Trigonal V2CGe from first principles

This crystal was modelled from V2CGe (P63/mmc) by relaxing it anew from a structure of space group R3m.

Our DFT code relaxed the cell in r2SCAN, with our DFT code's soft PAW datasets, plane waves to 500 eV, Gaussian smearing of 0.1 eV. A copy was also relaxed with PBEsol (our DFT code).

Computing times, on virtual CPUs of a shared AMD EPYC server
Method | k-points | One run
r2SCAN (our DFT code) | 14×14×14 | 69 s on 1 CPU
PBEsol (our DFT code) | 14×14×14 | 38 s on 1 CPU
rSCAN (GPAW) | 14×14×14 | not given
HSE06 (our DFT code) | 11×11×11 | 39 s on 6 CPUs
RPA@r2SCAN (VASP) | n/a | not given
One run is the wall time to compute the 4-atom cell from scratch, at fixed geometry with those k-points, plus any analysis of its bands, orbitals and charges, which differs between methods. The RPA's time for a cell covers about twenty starts of its program, on the primitive cell and several k-meshes, which count as one run.

The formation energy's elemental references include diamond-cubic C. The plasma energy is the unscreened one, from the bands' slopes on the Fermi surface, which was sampled on a fine grid of its own, and not on the k-mesh. It is not the plasmon's energy, which is shifted by transitions between bands. Among metals that have been measured, Drude fits to optical data mostly come within 10% of such values for simple and noble metals. They are up to about 40% lower for transition metals and their compounds, and lower still for strongly correlated ones. The mean over directions is a root mean square. The resistivity is only the part that phonons cause in a perfect, ordered crystal, by the Boltzmann equation with harmonic phonons and no thermal expansion. In tests, half of 74 compounds measured 1.1 to 2 times r2SCAN's value, or 1.2 to 2.1 times PBEsol's, in part from their defects. A quarter measured more, carbides often several times as much, and a few about a third less than was computed. The mean over directions is the inverse of the mean conductivity, and is near a polycrystal's value.

data_V2CGe
_symmetry_space_group_name_H-M 'R3m'
_symmetry_Int_Tables_number 160
_cell_length_a 2.968
_cell_length_b 2.968
_cell_length_c 18.391
_cell_angle_alpha 90
_cell_angle_beta 90
_cell_angle_gamma 120
loop_
_atom_site_label
_atom_site_fract_x
_atom_site_fract_y
_atom_site_fract_z
C1 0 0 0.6086
V1 0 0 0.0007
V2 0 0 0.2152
Ge1 0 0 0.4401

Property | r2SCAN | PBEsol
Formation energy (eV/atom) | −0.532 | −0.559
Volume per atom (Å³) | 11.69 | 11.49
Resistivity from phonons at 300 K (mean over directions), in μΩ cm | 27.1 | 21.0
Drude plasma energy (mean over directions), in eV | 3.95 | 4.30

It has no band gap in r2SCAN, and the states at the Fermi level are mainly V d. It has none in HSE06 either.

A sample of this composition has been made, with a cell that fits P63/mmc (Rackl, 2020).

At 0 K, r2SCAN finds no imaginary vibration in a supercell of 500 atoms. In r2SCAN another structure, of space group P63/mmc, lies 34 meV/atom lower. The RPA's numerical error is about 5 meV per atom in a crystal with a clear gap and 15 in one without, or at times three times that, so it doesn't resolve smaller differences. In RPA@r2SCAN (VASP), at the r2SCAN geometry, this crystal's formation energy from the elements is −0.485 eV/atom, and another structure, of space group P63/mmc, lies 31 meV/atom lower.